Relaxed structures: BaFe2PbO6

Biaxial strain was applied to BaFe2PbO6 in the (001) plane. Positive strain is tensile. The atoms and the rest of the lattice relaxed, so that the only stress is the imposed one.

BaFe2PbO6 (P4/mmm), spin-polarized, relaxed in PBE (SIESTA):
{"group": "P4/mmm", "cell": {"a": 3.941, "c": 7.845}, "sites": [["Ba", "1c", 0.5, 0.5, 0], ["Fe", "2g", 0, 0, 0.2531], ["O", "1a", 0, 0, 0], ["O", "1b", 0, 0, 0.5], ["O", "4i", 0, 0.5, 0.2552], ["Pb", "1d", 0.5, 0.5, 0.5]]}

BaFe2PbO6 (P4/mmm), -0.8% biaxial strain in the (001) plane, spin-polarized, relaxed in PBEsol (VASP):
{"group": "P4/mmm", "cell": {"a": 3.835, "c": 7.758}, "sites": [["Ba", "1c", 0.5, 0.5, 0], ["Fe", "2g", 0, 0, 0.2527], ["O", "1a", 0, 0, 0], ["O", "1b", 0, 0, 0.5], ["O", "4i", 0, 0.5, 0.2555], ["Pb", "1d", 0.5, 0.5, 0.5]]}

BaFe2PbO6 (P4/mmm), -0.8% biaxial strain in the (001) plane, spin-polarized, relaxed in PBE (SIESTA):
{"group": "P4/mmm", "cell": {"a": 3.909, "c": 7.905}, "sites": [["Ba", "1c", 0.5, 0.5, 0], ["Fe", "2g", 0, 0, 0.2531], ["O", "1a", 0, 0, 0], ["O", "1b", 0, 0, 0.5], ["O", "4i", 0, 0.5, 0.255], ["Pb", "1d", 0.5, 0.5, 0.5]]}

BaFe2PbO6 (P4/mmm), -1.6% biaxial strain in the (001) plane, spin-polarized, relaxed in PBEsol (VASP):
{"group": "P4/mmm", "cell": {"a": 3.804, "c": 7.814}, "sites": [["Ba", "1c", 0.5, 0.5, 0], ["Fe", "2g", 0, 0, 0.2525], ["O", "1a", 0, 0, 0], ["O", "1b", 0, 0, 0.5], ["O", "4i", 0, 0.5, 0.2553], ["Pb", "1d", 0.5, 0.5, 0.5]]}

BaFe2PbO6 (P4/mmm), -1.6% biaxial strain in the (001) plane, spin-polarized, relaxed in PBE (SIESTA):
{"group": "P4/mmm", "cell": {"a": 3.878, "c": 7.97}, "sites": [["Ba", "1c", 0.5, 0.5, 0], ["Fe", "2g", 0, 0, 0.2531], ["O", "1a", 0, 0, 0], ["O", "1b", 0, 0, 0.5], ["O", "4i", 0, 0.5, 0.2548], ["Pb", "1d", 0.5, 0.5, 0.5]]}

BaFe2PbO6 (P4/mmm), -2.4% biaxial strain in the (001) plane, spin-polarized, relaxed in PBEsol (VASP):
{"group": "P4/mmm", "cell": {"a": 3.773, "c": 7.869}, "sites": [["Ba", "1c", 0.5, 0.5, 0], ["Fe", "2g", 0, 0, 0.2522], ["O", "1a", 0, 0, 0], ["O", "1b", 0, 0, 0.5], ["O", "4i", 0, 0.5, 0.2551], ["Pb", "1d", 0.5, 0.5, 0.5]]}

BaFe2PbO6 (P4/mmm), -2.4% biaxial strain in the (001) plane, spin-polarized, relaxed in PBE (SIESTA):
{"group": "P4/mmm", "cell": {"a": 3.846, "c": 8.034}, "sites": [["Ba", "1c", 0.5, 0.5, 0], ["Fe", "2g", 0, 0, 0.253], ["O", "1a", 0, 0, 0], ["O", "1b", 0, 0, 0.5], ["O", "4i", 0, 0.5, 0.2545], ["Pb", "1d", 0.5, 0.5, 0.5]]}

BaFe2PbO6 (P4/mmm), -2.4% biaxial strain in the (001) plane, other dimensions held, spin-polarized, relaxed in PBEsol (VASP):
{"group": "P4/mmm", "cell": {"a": 3.773, "c": 7.701}, "sites": [["Ba", "1c", 0.5, 0.5, 0], ["Fe", "2g", 0, 0, 0.2522], ["O", "1a", 0, 0, 0], ["O", "1b", 0, 0, 0.5], ["O", "4i", 0, 0.5, 0.2557], ["Pb", "1d", 0.5, 0.5, 0.5]]}

BaFe2PbO6 (P4/mmm), -2.4% biaxial strain in the (001) plane, other dimensions held, spin-polarized, relaxed in PBE (SIESTA):
{"group": "P4/mmm", "cell": {"a": 3.846, "c": 7.848}, "sites": [["Ba", "1c", 0.5, 0.5, 0], ["Fe", "2g", 0, 0, 0.2528], ["O", "1a", 0, 0, 0], ["O", "1b", 0, 0, 0.5], ["O", "4i", 0, 0.5, 0.255], ["Pb", "1d", 0.5, 0.5, 0.5]]}
